Relaxed structures: Pb2AsI

One point defect at a time was put into Pb2AsI: I vacancy; As interstitial; H interstitial. The perfect cell has 28 atoms. Its lattice was held, and the atoms relaxed.

A neutral I vacancy in Pb2AsI (R3m), 28-atom cell, relaxed in r2SCAN:
{"group": "R3", "cell": {"a": 11.578, "c": 24.548}, "sites": [["As", "3a", 0, 0, 0.7404], ["As", "9b", 0.048, 0.8066, 0.4057], ["As", "9b", 0.1293, 0.4286, 0.7457], ["I", "9b", 0.0501, 0.8058, 0.2323], ["I", "9b", 0.1416, 0.4257, 0.5654], ["Pb", "3a", 0, 0, 0.144], ["Pb", "3a", 0, 0, 0.3452], ["Pb", "9b", 0.0414, 0.8088, 0.0147], ["Pb", "9b", 0.0495, 0.812, 0.8084], ["Pb", "9b", 0.1393, 0.4268, 0.3468], ["Pb", "9b", 0.1574, 0.4468, 0.1433]]}

A neutral I vacancy in Pb2AsI (R3m), 28-atom cell, relaxed in PBEsol:
{"group": "R3", "cell": {"a": 11.449, "c": 23.882}, "sites": [["As", "3a", 0, 0, 0.2622], ["As", "9b", 0.032, 0.2378, 0.9203], ["As", "9b", 0.1397, 0.7137, 0.2609], ["I", "9b", 0.0474, 0.2392, 0.099], ["I", "9b", 0.1371, 0.7151, 0.4324], ["Pb", "3a", 0, 0, 0.657], ["Pb", "3a", 0, 0, 0.8554], ["Pb", "9b", 0.0432, 0.2178, 0.5218], ["Pb", "9b", 0.0463, 0.2424, 0.3224], ["Pb", "9b", 0.1418, 0.7058, 0.6539], ["Pb", "9b", 0.1462, 0.7159, 0.8589]]}

A neutral As interstitial in Pb2AsI (R3m), 28-atom cell, relaxed in r2SCAN:
29
Lattice="2.188 6.3163 -8.1828 6.5641 1.2633 8.1828 4.3761 -5.053 -8.1828" pbc="T T T"
I 6.467 3.613 -10.432
Pb 4.368 2.393 -8.333
Pb 8.766 2.52 -8.281
Pb 6.553 -1.343 -8.212
As 6.589 1.283 -6.72
As 4.344 4.889 -6.666
As 4.378 -2.625 -6.566
As 10.835 1.198 -6.556
Pb 6.654 -4.01 -5.064
Pb 2.061 3.811 -5.076
Pb 6.601 3.775 -5.128
Pb 8.44 -0.274 -5.016
Pb 10.879 3.704 -5.049
As 5.413 -1.255 -4.866
Pb 4.306 1.264 -4.727
I 10.907 1.141 -2.358
I 8.776 -2.585 -2.35
I 4.311 4.947 -2.285
I 8.684 5.022 -2.292
I 2.094 1.126 -2.219
I 6.641 1.21 -2.201
Pb 4.329 -0.12 -0.09
Pb 8.772 -0.017 -0.002
Pb 6.505 3.762 -0.003
Pb 8.693 7.337 -0.012
As 4.363 2.364 1.533
As 6.586 -1.307 1.557
As 8.673 2.466 1.575
Pb 6.557 1.188 3.116

A neutral As interstitial in Pb2AsI (R3m), 28-atom cell, relaxed in PBEsol:
29
Lattice="2.1636 6.2458 -7.9607 6.4908 1.2492 7.9607 4.3272 -4.9966 -7.9607" pbc="T T T"
I 6.451 3.602 -10.282
Pb 6.5 -1.394 -8.094
Pb 4.301 2.362 -8.054
Pb 8.601 2.448 -8.051
As 4.32 4.852 -6.46
As 4.334 -2.568 -6.414
As 6.436 1.052 -6.394
As 10.673 1.193 -6.395
Pb 6.569 -3.93 -4.872
As 5.505 -0.985 -4.924
Pb 2.015 3.828 -4.91
Pb 8.595 -0.25 -4.803
Pb 10.78 3.69 -4.841
Pb 6.521 3.765 -4.848
Pb 4.142 1.366 -4.454
I 8.611 -2.645 -2.26
I 10.764 1.139 -2.328
I 4.281 4.888 -2.312
I 8.623 4.943 -2.287
I 1.936 1.046 -2.193
I 6.601 1.198 -2.19
Pb 4.31 -0.138 -0.106
Pb 8.669 -0.053 -0.001
Pb 6.446 3.714 -0.032
Pb 8.596 7.279 0.037
As 6.484 -1.348 1.501
As 4.318 2.349 1.467
As 8.585 2.437 1.518
Pb 6.434 1.134 3.047

A neutral H interstitial in Pb2AsI (R3m), 28-atom cell, relaxed in r2SCAN:
{"group": "R3", "cell": {"a": 11.578, "c": 24.548}, "sites": [["As", "3a", 0, 0, 0.5987], ["As", "9b", 0.0493, 0.8108, 0.2634], ["As", "9b", 0.1413, 0.4255, 0.601], ["H", "3a", 0, 0, 0.8512], ["I", "3a", 0, 0, 0.4241], ["I", "9b", 0.0443, 0.8079, 0.0903], ["I", "9b", 0.1382, 0.4249, 0.4221], ["Pb", "3a", 0, 0, 0.0019], ["Pb", "3a", 0, 0, 0.2023], ["Pb", "9b", 0.0417, 0.8344, 0.8655], ["Pb", "9b", 0.0424, 0.8029, 0.6649], ["Pb", "9b", 0.1423, 0.4287, 0.2037], ["Pb", "9b", 0.1476, 0.4346, 0.996]]}

A neutral H interstitial in Pb2AsI (R3m), 28-atom cell, relaxed in PBEsol:
{"group": "R3", "cell": {"a": 11.449, "c": 23.882}, "sites": [["As", "3a", 0, 0, 0.4008], ["As", "9b", 0.0487, 0.2418, 0.0651], ["As", "9b", 0.141, 0.713, 0.4045], ["H", "3a", 0, 0, 0.1489], ["I", "3a", 0, 0, 0.573], ["I", "9b", 0.046, 0.2427, 0.2426], ["I", "9b", 0.1419, 0.7139, 0.5743], ["Pb", "3a", 0, 0, 0.801], ["Pb", "3a", 0, 0, 0.9987], ["Pb", "9b", 0.0452, 0.2308, 0.6704], ["Pb", "9b", 0.0467, 0.2375, 0.4653], ["Pb", "9b", 0.1365, 0.7088, 0.0012], ["Pb", "9b", 0.1657, 0.7086, 0.8027]]}
